Trigonal CdAuAlO4 from first principles

This crystal was built from ZnAuGaO4 (R3m; itself made from InGaZnO4 by substitution) by replacing Ga by In, then replacing In by Al, then replacing Zn by Cd.

How was it computed?
VASP relaxed the cell in PBEsol, with PBE PAW potentials (O, Al, Cd, Au), a 520 eV cutoff, Gaussian smearing of 0.1 eV. A copy was also relaxed with the machine-learned potential SevenNet-l3i5.

Computing times, on virtual CPUs of a shared server
Method | k-points | One run
PBEsol (VASP) | 13×13×13 | 2.8 min on 2 CPUs
SevenNet-l3i5 | n/a | under 1 s on 1 CPU
One run is the wall time to compute the 7-atom cell from scratch, at fixed geometry with those k-points, plus any analysis of its bands, orbitals and charges, which differs between methods.

A machine-learned potential finds that this structure, once disturbed, distorts and gains at least 134 meV per atom. The density of states is a broadened average over interpolated bands, and can be 20% or more from the value at the Fermi level itself.

Where are the atoms?
The crystal is trigonal (R3m). Its primitive cell in JSON:
{"lattice_angstrom": [[1.6881, 2.924, 0.0], [-1.6881, 2.924, 0.0], [0.0, -1.9493, 8.7693]], "species": ["O", "O", "O", "O", "Cd", "Al", "Au"], "fractional": [[0.3057, 0.3057, 0.9172], [0.7107, 0.7107, 0.132], [0.1159, 0.1159, 0.3476], [0.8537, 0.8537, 0.5611], [0.2225, 0.2225, 0.6675], [0.7838, 0.7838, 0.3514], [0.0078, 0.0078, 0.0233]]}

What does the calculation predict?
Formation energy (eV/atom): PBEsol gives −1.250, SevenNet-l3i5 gives −1.194
Volume per atom (Å³): PBEsol gives 12.37, SevenNet-l3i5 gives 12.80
Density of states at E_F (states/eV per atom): PBEsol gives 0.27

It has no band gap in PBEsol, and the states at the Fermi level are mainly Au d and O p.

What is known of its stability?
At 0 K, SevenNet-l3i5 finds it unstable, with imaginary vibration at the zone centre (down to 190i cm⁻¹).